Relaxed structures: C22H12N2O2S

Hydrostatic pressure was applied to C22H12N2O2S. The atoms and the lattice relaxed at each pressure.

C22H12N2O2S (P-1), at 2 GPa, relaxed in rVV10:
{"group": "P-1", "cell": {"a": 6.761, "b": 10.241, "c": 10.396, "alpha": 97.13, "beta": 92.78, "gamma": 100.35}, "sites": [["C", "2i", 0.0965, 0.3266, 0.9718], ["C", "2i", 0.1126, 0.1945, 0.988], ["C", "2i", 0.1233, 0.3686, 0.852], ["C", "2i", 0.1498, 0.1053, 0.8847], ["C", "2i", 0.1644, 0.2802, 0.7446], ["C", "2i", 0.175, 0.1442, 0.759], ["C", "2i", 0.1952, 0.324, 0.6223], ["C", "2i", 0.2099, 0.056, 0.6462], ["C", "2i", 0.2116, 0.9165, 0.6495], ["C", "2i", 0.235, 0.2396, 0.5169], ["C", "2i", 0.2407, 0.1035, 0.5248], ["C", "2i", 0.248, 0.8264, 0.5287], ["C", "2i", 0.2762, 0.0155, 0.407], ["C", "2i", 0.2816, 0.8779, 0.4079], ["C", "2i", 0.3059, 0.0693, 0.289], ["C", "2i", 0.3183, 0.7946, 0.2923], ["C", "2i", 0.329, 0.6569, 0.2868], ["C", "2i", 0.3384, 0.9908, 0.1772], ["C", "2i", 0.3464, 0.854, 0.1749], ["C", "2i", 0.368, 0.5841, 0.1728], ["C", "2i", 0.3816, 0.7756, 0.0591], ["C", "2i", 0.3941, 0.6427, 0.0579], ["H", "2i", 0.0646, 0.3945, 0.0539], ["H", "2i", 0.0923, 0.1621, 0.0832], ["H", "2i", 0.1129, 0.47, 0.8366], ["H", "2i", 0.1601, 0.0041, 0.9001], ["H", "2i", 0.1848, 0.4267, 0.6108], ["H", "2i", 0.2579, 0.2812, 0.4264], ["H", "2i", 0.3048, 0.1743, 0.2833], ["H", "2i", 0.3063, 0.6071, 0.3721], ["H", "2i", 0.3606, 0.0352, 0.0877], ["H", "2i", 0.3786, 0.4794, 0.1734], ["H", "2i", 0.3968, 0.8222, 0.9707], ["H", "2i", 0.4206, 0.5841, 0.9684], ["N", "2i", 0.1811, 0.8531, 0.751], ["N", "2i", 0.2437, 0.7019, 0.548], ["O", "2i", 0.0015, 0.3904, 0.2904], ["O", "2i", 0.3691, 0.6573, 0.7693], ["S", "2i", 0.1957, 0.6925, 0.7028]]}

C22H12N2O2S (P-1), at 4 GPa, relaxed in rVV10:
{"group": "P-1", "cell": {"a": 6.566, "b": 10.093, "c": 10.269, "alpha": 96.79, "beta": 92.96, "gamma": 101.09}, "sites": [["C", "2i", 0.093, 0.33, 0.9727], ["C", "2i", 0.1108, 0.1965, 0.9896], ["C", "2i", 0.1213, 0.3737, 0.8518], ["C", "2i", 0.1488, 0.1071, 0.8853], ["C", "2i", 0.1644, 0.2854, 0.7434], ["C", "2i", 0.1746, 0.1475, 0.7584], ["C", "2i", 0.2003, 0.3314, 0.6205], ["C", "2i", 0.2094, 0.9178, 0.6482], ["C", "2i", 0.2095, 0.0592, 0.6443], ["C", "2i", 0.2429, 0.247, 0.5142], ["C", "2i", 0.2434, 0.1083, 0.5219], ["C", "2i", 0.2462, 0.8272, 0.5266], ["C", "2i", 0.2775, 0.0194, 0.403], ["C", "2i", 0.2814, 0.8798, 0.4047], ["C", "2i", 0.3053, 0.0737, 0.2831], ["C", "2i", 0.3181, 0.7949, 0.2891], ["C", "2i", 0.3287, 0.6556, 0.285], ["C", "2i", 0.3378, 0.9932, 0.1708], ["C", "2i", 0.3467, 0.855, 0.1702], ["C", "2i", 0.3693, 0.5821, 0.1707], ["C", "2i", 0.3821, 0.7756, 0.0537], ["C", "2i", 0.396, 0.6414, 0.0541], ["H", "2i", 0.0598, 0.3979, 0.0554], ["H", "2i", 0.0904, 0.163, 0.0857], ["H", "2i", 0.1101, 0.4763, 0.8369], ["H", "2i", 0.1597, 0.0044, 0.9004], ["H", "2i", 0.1926, 0.4357, 0.6085], ["H", "2i", 0.2714, 0.2904, 0.4235], ["H", "2i", 0.3031, 0.1799, 0.2765], ["H", "2i", 0.3048, 0.6052, 0.3716], ["H", "2i", 0.3587, 0.0375, 0.0797], ["H", "2i", 0.3801, 0.4762, 0.1727], ["H", "2i", 0.3961, 0.8221, 0.9635], ["H", "2i", 0.4233, 0.5819, 0.9643], ["N", "2i", 0.1774, 0.853, 0.7509], ["N", "2i", 0.2399, 0.7005, 0.5461], ["O", "2i", 0.0153, 0.3936, 0.2914], ["O", "2i", 0.368, 0.6542, 0.7685], ["S", "2i", 0.1895, 0.6908, 0.7018]]}
